ZrCuGa (F-43m)

The starting structure is a calculated one from the Alexandria database (agm001237550).

The geometry is from r2SCAN (our DFT code, 500 eV cutoff) under symmetry constraints. Values from PBEsol (our DFT code) and the machine-learned potential PET-OMAD-S follow a separate relaxation.

Computing times, on virtual CPUs of a shared AMD EPYC server
Method | k-points | One run
r2SCAN (our DFT code) | 11×11×11 | 26 s on 1 CPU
r2SCAN (VASP) | 11×11×11 | not given
PBEsol (our DFT code) | 11×11×11 | 18 s on 1 CPU
MS-B86bl (VASP) | 11×11×11 | not given
r2SCAN+rVV10 (our DFT code) | 11×11×11 | 20 s on 1 CPU
HSE06 (our DFT code) | 10×10×10 | 50 s on 4 CPUs
PET-OMAD-S | n/a | under 1 s on 1 CPU
One run is the wall time to compute the 3-atom cell from scratch, at fixed geometry with those k-points, plus any analysis of its bands, orbitals and charges, which differs between methods.

The density of states is a broadened average over interpolated bands, and can be 20% or more from the value at the Fermi level itself.

Property | r2SCAN | PBEsol | PET-OMAD-S
Formation energy (eV/atom) | −0.454 | −0.411 | −0.412
Volume per atom (Å³) | 17.61 | 17.24 | 17.24
Bulk modulus (GPa) | n/a | 125 | 115
Density of states at E_F (states/eV per atom) | 0.07 | 0.07 | n/a
Shear modulus (GPa) | n/a | 65 | 56
Debye temperature from elasticity (K) | n/a | 385 | 359
Highest phonon at Γ (cm⁻¹) | n/a | 241 | 236

It has no band gap in r2SCAN. It has none in HSE06 either.

A sample of this composition has been made, with a cell that fits P63/mmc (Kripyakevich et al., 1967).

At 0 K, PBEsol finds no imaginary vibration at the zone centre.

{"space_group": "F-43m (No. 216)", "abc_angstrom": [5.956, 5.956, 5.956], "angles": [90, 90, 90], "sites": [["Cu", "4d", 0.25, 0.25, 0.75], ["Ga", "4b", 0, 0, 0.5], ["Zr", "4a", 0, 0, 0]]}